Relaxed structures: Sc2Al

Films of Sc2Al with (11-20) faces were cut to different thicknesses. Each has the bulk's composition, and bare surfaces. The in-plane lattice was held at the bulk's, and all atoms relaxed.

The (11-20) surface of Sc2Al (P63/mmc), 7.3 Å film, relaxed in PBE (VASP):
18
Lattice="6.1622 0 0 0 8.4864 0 0 0 17.8944" pbc="T T F"
Sc 1.541 1.328 6.387
Sc 4.622 7.158 6.387
Al 4.622 1.541 6.537
Al 1.541 6.946 6.537
Sc 0 4.243 6.62
Sc 3.081 4.243 6.62
Sc 0 0 8.947
Sc 3.081 0 8.947
Al 1.541 2.734 8.947
Sc 4.622 2.918 8.947
Sc 1.541 5.568 8.947
Al 4.622 5.752 8.947
Sc 0 4.243 11.275
Sc 3.081 4.243 11.275
Al 4.622 1.541 11.357
Al 1.541 6.946 11.357
Sc 1.541 1.328 11.507
Sc 4.622 7.158 11.507

The (11-20) surface of Sc2Al (P63/mmc), 9.8 Å film, relaxed in PBE (VASP):
24
Lattice="6.1622 0 0 0 8.4864 0 0 0 20.3415" pbc="T T F"
Sc 1.541 1.326 6.296
Sc 4.622 7.161 6.296
Al 4.622 1.573 6.585
Sc 0 4.243 6.618
Sc 3.081 4.243 6.618
Al 1.541 6.913 6.585
Sc 0 0 8.767
Sc 3.081 0 8.767
Al 1.541 2.772 8.83
Al 4.622 5.714 8.83
Sc 4.622 2.906 9.08
Sc 1.541 5.581 9.08
Sc 1.541 1.337 11.261
Sc 4.622 7.149 11.261
Al 4.622 1.471 11.511
Al 1.541 7.015 11.511
Sc 0 4.243 11.574
Sc 3.081 4.243 11.574
Sc 0 0 13.723
Sc 3.081 0 13.723
Al 1.541 2.67 13.757
Al 4.622 5.816 13.757
Sc 4.622 2.918 14.045
Sc 1.541 5.569 14.045
